Relaxed structures: Hf3ZrO8

In Hf3ZrO8, every Zr atom was replaced by Ti or Sn. Each began in the structure of Hf3ZrO8, and the atoms and the lattice relaxed within its symmetry.

Hf3ZrO8 (C2/m), relaxed in GAM (VASP):
{"group": "C2/m", "cell": {"a": 9.755, "b": 6.471, "c": 4.878, "beta": 90.07}, "sites": [["Hf", "2a", 0, 0, 0], ["Hf", "4f", 0.25, 0.25, 0.5], ["O", "4i", 0.1531, 0.5, 0.6913], ["O", "4i", 0.1533, 0, 0.6957], ["O", "8j", 0.0976, 0.2475, 0.1952], ["Zr", "2b", 0, 0.5, 0]]}

Hf3TiO8 (C2/m), relaxed in HSE06 (our DFT code):
{"group": "C2/m", "cell": {"a": 9.517, "b": 6.319, "c": 4.784, "beta": 90.09}, "sites": [["Hf", "2a", 0, 0, 0], ["Hf", "4f", 0.25, 0.25, 0.5], ["O", "4i", 0.1479, 0, 0.3143], ["O", "4i", 0.1512, 0.5, 0.2904], ["O", "8j", 0.0954, 0.2633, 0.811], ["Ti", "2b", 0, 0.5, 0]]}

Hf3SnO8 (C2/m), relaxed in LDA (GPAW):
{"group": "C2/m", "cell": {"a": 9.542, "b": 6.371, "c": 4.772, "beta": 90.34}, "sites": [["Hf", "2a", 0, 0, 0], ["Hf", "4f", 0.25, 0.25, 0.5], ["O", "4i", 0.1521, 0, 0.3082], ["O", "4i", 0.1522, 0.5, 0.3012], ["O", "8j", 0.0976, 0.2516, 0.8052], ["Sn", "2b", 0, 0.5, 0]]}

Hf3SnO8 (C2/m), relaxed in GAM (VASP):
{"group": "C2/m", "cell": {"a": 9.725, "b": 6.463, "c": 4.863, "beta": 90.31}, "sites": [["Hf", "2a", 0, 0, 0], ["Hf", "4f", 0.25, 0.25, 0.5], ["O", "4i", 0.153, 0, 0.3075], ["O", "4i", 0.153, 0.5, 0.3045], ["O", "8j", 0.0977, 0.2491, 0.8048], ["Sn", "2b", 0, 0.5, 0]]}

Hf3TiO8 (C2/m), held on the lattice of Hf3ZrO8, relaxed in HSE06 (our DFT code):
{"group": "C2/m", "cell": {"a": 9.684, "b": 6.459, "c": 4.844, "beta": 90.06}, "sites": [["Hf", "2a", 0, 0, 0], ["Hf", "4f", 0.25, 0.25, 0.5], ["O", "4i", 0.1495, 0, 0.6864], ["O", "4i", 0.1525, 0.5, 0.7077], ["O", "8j", 0.0942, 0.2629, 0.1885], ["Ti", "2b", 0, 0.5, 0]]}

Hf3TiO8 (C2/m), held on the lattice of Hf3ZrO8, relaxed in PBEsol (our DFT code):
{"group": "C2/m", "cell": {"a": 9.671, "b": 6.435, "c": 4.835, "beta": 90.06}, "sites": [["Hf", "2a", 0, 0, 0], ["Hf", "4f", 0.25, 0.25, 0.5], ["O", "4i", 0.1495, 0, 0.6876], ["O", "4i", 0.1522, 0.5, 0.7071], ["O", "8j", 0.0947, 0.2621, 0.1894], ["Ti", "2b", 0, 0.5, 0]]}

Hf3TiO8 (C2/m), held on the lattice of Hf3ZrO8, relaxed in r2SCAN (our DFT code):
{"group": "C2/m", "cell": {"a": 9.689, "b": 6.459, "c": 4.846, "beta": 90.07}, "sites": [["Hf", "2a", 0, 0, 0], ["Hf", "4f", 0.25, 0.25, 0.5], ["O", "4i", 0.1496, 0, 0.6874], ["O", "4i", 0.1522, 0.5, 0.7071], ["O", "8j", 0.0947, 0.2618, 0.1894], ["Ti", "2b", 0, 0.5, 0]]}
